Relaxed structures: PbTiCl6

Sheets with different numbers of (0001) layers were taken from layered PbTiCl6, stacked as in the bulk. Indices refer to the conventional cell of the ordered crystal (R3). Each sheet stands free in vacuum, and its atoms and in-plane lattice relaxed.

A sheet of PbTiCl6 (R3), 1 layer, relaxed in rev-vdW-DF2 (Quantum ESPRESSO):
8
Lattice="6.8005 0 0 -3.4002 5.8894 0 0 0 15.7421" pbc="T T F"
Cl 2.667 0.195 6.477
Cl 5.298 2.212 6.477
Cl 2.236 3.482 6.477
Pb 0 0 7.617
Ti 3.4 1.963 7.847
Cl 4.521 0.41 9.24
Cl 1.495 1.77 9.24
Cl 4.185 3.71 9.24

A sheet of PbTiCl6 (R3), 2 layers, relaxed in rev-vdW-DF2 (Quantum ESPRESSO):
16
Lattice="6.7713 0 0 -3.3856 5.8641 0 0 0 21.2398" pbc="T T F"
Cl 2.222 0.416 6.427
Cl 5.3 1.717 6.427
Cl 2.635 3.731 6.427
Ti 3.386 1.955 7.78
Pb 0 0 8.159
Cl 4.073 0.181 9.18
Cl 1.506 2.246 9.18
Cl 4.578 3.437 9.18
Cl -0.6 2.078 12.002
Cl 1.886 4.306 12.002
Cl -1.286 5.344 12.002
Pb 3.386 1.955 12.913
Ti 0 3.909 13.362
Cl 1.255 2.446 14.725
Cl -1.895 3.554 14.725
Cl 0.64 5.728 14.725
